Relaxed structures: CoPtSi2

One point defect at a time was put into CoPtSi2: Co-on-Si antisite (site 1 of 2); H interstitial. The perfect cell has 32 atoms. Its lattice was held, and the atoms relaxed.

A neutral Co-on-Si antisite (site 1 of 2) in CoPtSi2 (Pmn21), 32-atom cell, spin-polarized, relaxed in PBEsol:
32
Lattice="0 5.2456 5.8723 0 -5.2456 5.8723 6.8424 -5.2456 0" pbc="T T T"
Co 1.711 -1.345 1.201
Pt 5.11 -3.979 1.79
Si 6.84 -5.67 2.44
Si 1.711 -2.252 3.413
Si 5.111 -2.257 3.376
Co 3.451 -3.912 4.133
Co 6.714 -3.888 4.056
Pt 6.836 -6.494 4.745
Pt 3.427 -1.248 4.745
Pt 3.426 -6.515 4.758
Pt 6.837 -1.269 4.758
Co 1.711 0.62 5.286
Si 1.711 -4.823 5.366
Si 5.13 -4.84 5.401
Si 5.134 0.406 5.401
Si 6.841 -8.211 6.321
Si 3.423 -2.966 6.321
Si 0.063 2.184 6.268
Si 3.358 2.184 6.268
Co 5.131 -6.59 7.071
Co 1.711 -1.338 7.089
Co 5.132 -1.344 7.071
Pt 1.711 -3.987 7.677
Pt 5.154 -3.979 7.662
Pt 1.711 1.256 7.742
Si 3.423 -5.67 8.312
Si 0.003 -0.435 8.321
Si 3.418 -0.435 8.321
Si 5.152 -2.257 9.249
Si 1.711 -2.318 9.294
Co 3.549 -3.888 9.928
Co 6.813 -3.912 10.005

A neutral H interstitial in CoPtSi2 (Pmn21), 32-atom cell, relaxed in PBEsol:
33
Lattice="0 5.2456 5.8723 0 -5.2456 5.8723 6.8424 -5.2456 0" pbc="T T T"
Si 3.422 -3.001 0.45
Co 1.711 -1.375 1.16
Pt 5.141 -4.03 1.791
Si 6.839 -5.731 2.408
Si 3.424 -0.486 2.408
Si 1.711 -2.31 3.378
Si 5.138 -2.323 3.367
H 1.711 1.263 4.033
Co 3.426 -3.951 4.094
Co 0.02 1.29 4.094
Pt 3.414 -6.555 4.722
Pt 6.832 -6.551 4.727
Pt 3.432 -1.306 4.727
Pt 0.007 3.936 4.722
Si 1.711 -4.858 5.344
Si 5.127 -4.866 5.352
Si 5.136 0.38 5.352
Si 1.711 0.292 5.463
Si 6.832 -8.265 6.295
Si 3.431 -3.02 6.295
Si -0.001 2.244 6.322
Co 5.127 -6.631 7.024
Co 1.711 -1.39 7.034
Co 5.137 -1.385 7.024
Pt 1.711 -4.016 7.645
Pt 5.123 -4.03 7.664
Pt 1.711 1.221 7.684
Si 6.818 -5.705 8.283
Si 3.445 -0.459 8.283
Si 5.126 -2.323 9.239
Si 1.711 -2.202 9.166
Co 3.401 -3.956 9.967
Co 6.837 -3.951 9.966
